Relaxed structures: NbO2

In NbO2, every Nb atom was replaced by Si or V. Each began in the structure of NbO2, and the atoms and the lattice relaxed within its symmetry.

VO2 (I41/amd), held on the lattice of NbO2, spin-polarized, relaxed in PBE (VASP):
{"group": "I4_1/amd", "origin": 2, "cell": {"a": 4.033, "c": 8.862}, "sites": [["O", "8e", 0, 0.25, 0.1647], ["V", "4b", 0, 0.25, 0.375]]}
